Relaxed structures: HfTi5N6

One point defect at a time was put into HfTi5N6: Ti vacancy (site 2 of 3); H interstitial. The perfect cell has 24 atoms. Its lattice was held, and the atoms relaxed.

HfTi5N6 (C2/m), relaxed in PBEsol:
{"group": "C2/m", "cell": {"a": 15.644, "b": 3.015, "c": 5.223, "beta": 109.46}, "sites": [["Hf", "2b", 0, 0.5, 0], ["N", "4i", 0.0855, 0.5, 0.425], ["N", "4i", 0.0874, 0, 0.9144], ["N", "4i", 0.2494, 0.5, 0.2501], ["Ti", "2c", 0, 0, 0.5], ["Ti", "4i", 0.1687, 0.5, 0.8318], ["Ti", "4i", 0.1697, 0, 0.3398]]}

A neutral Ti vacancy (site 2 of 3) in HfTi5N6 (C2/m), 24-atom cell, relaxed in PBEsol:
23
Lattice="0 -6.0297 0 1.743 3.0148 -4.9237 6.0828 -1.5074 4.9175" pbc="T T T"
Hf 1.801 -1.508 -4.863
N 2.626 -3.071 -3.676
N 2.626 0.056 -3.675
Ti 0.907 -0.032 -2.457
Ti 0.946 -2.986 -2.446
Ti 3.495 1.505 -2.444
N 1.789 -4.523 -1.25
N 4.372 -3.068 -1.189
N 1.727 -1.507 -1.223
N 4.373 0.051 -1.188
Ti 5.126 -1.511 -0.07
Ti 5.238 -4.508 0.032
Ti 2.662 -3.003 -0.017
Ti 2.664 -0.009 -0.018
Hf 7.768 -0.006 -0.025
N 3.525 -4.523 1.17
N 3.467 -1.507 1.214
N 6.05 -3.005 1.254
N 6.033 -0.008 1.267
Ti 4.272 -6.002 2.439
Ti 4.253 -3.043 2.425
N 5.167 -4.542 3.631
N 5.178 -1.487 3.629

A neutral H interstitial in HfTi5N6 (C2/m), 24-atom cell, relaxed in PBEsol:
25
Lattice="0 -6.0297 0 1.743 3.0148 -4.9237 6.0828 -1.5074 4.9175" pbc="T T T"
Hf 1.744 -1.495 -4.918
N 2.653 -3.014 -3.654
N 2.764 -0.001 -3.627
Ti 0.874 -3.012 -2.46
Ti 3.511 -1.506 -2.428
Ti 3.508 1.507 -2.438
N 1.77 -4.53 -1.253
N 1.769 -1.5 -1.255
N 4.358 -3.012 -1.232
N 4.365 -0.004 -1.224
Ti 5.153 -4.517 -0.006
Ti 2.673 -3.007 -0.001
Ti 5.18 -1.514 -0.004
Ti 2.659 -0.007 -0.013
Hf 7.822 -0.012 -0.004
H 6.876 -1.508 0.677
N 3.462 -4.528 1.215
N 3.483 -1.501 1.219
N 5.997 -3.115 1.27
N 5.998 0.099 1.271
Ti 4.316 -6.021 2.428
Ti 4.314 -3.022 2.422
Ti 6.963 -1.512 2.413
N 5.176 -4.522 3.556
N 5.188 -1.507 3.639
